Relaxed structures: GaAs

A uniaxial stress strained GaAs along [1-100]. Positive strain is tensile. The atoms and the rest of the lattice relaxed, so that the only stress is the imposed one.

GaAs (P63mc), -0.8% uniaxial strain along [1-100], relaxed in PBEsol (GPAW):
{"group": "Cmc2_1", "cell": {"a": 4.021, "b": 6.891, "c": 6.617}, "sites": [["As", "4a", 0, 0.3319, 0.6263], ["Ga", "4a", 0, 0.3336, 0.9997]]}

GaAs (P63mc), -1.6% uniaxial strain along [1-100], relaxed in PBEsol (GPAW):
{"group": "Cmc2_1", "cell": {"a": 4.033, "b": 6.835, "c": 6.624}, "sites": [["As", "4a", 0, 0.3304, 0.6266], ["Ga", "4a", 0, 0.3338, 0.9994]]}

GaAs (P63mc), -2.4% uniaxial strain along [1-100], relaxed in PBEsol (GPAW):
{"group": "Cmc2_1", "cell": {"a": 4.045, "b": 6.779, "c": 6.63}, "sites": [["As", "4a", 0, 0.3287, 0.6268], ["Ga", "4a", 0, 0.3341, 0.9992]]}

GaAs (P63mc), -2.4% uniaxial strain along [1-100], other dimensions held, relaxed in PBEsol (GPAW):
{"group": "Cmc2_1", "cell": {"a": 4.01, "b": 6.779, "c": 6.61}, "sites": [["As", "4a", 0, 0.3298, 0.627], ["Ga", "4a", 0, 0.334, 0.999]]}
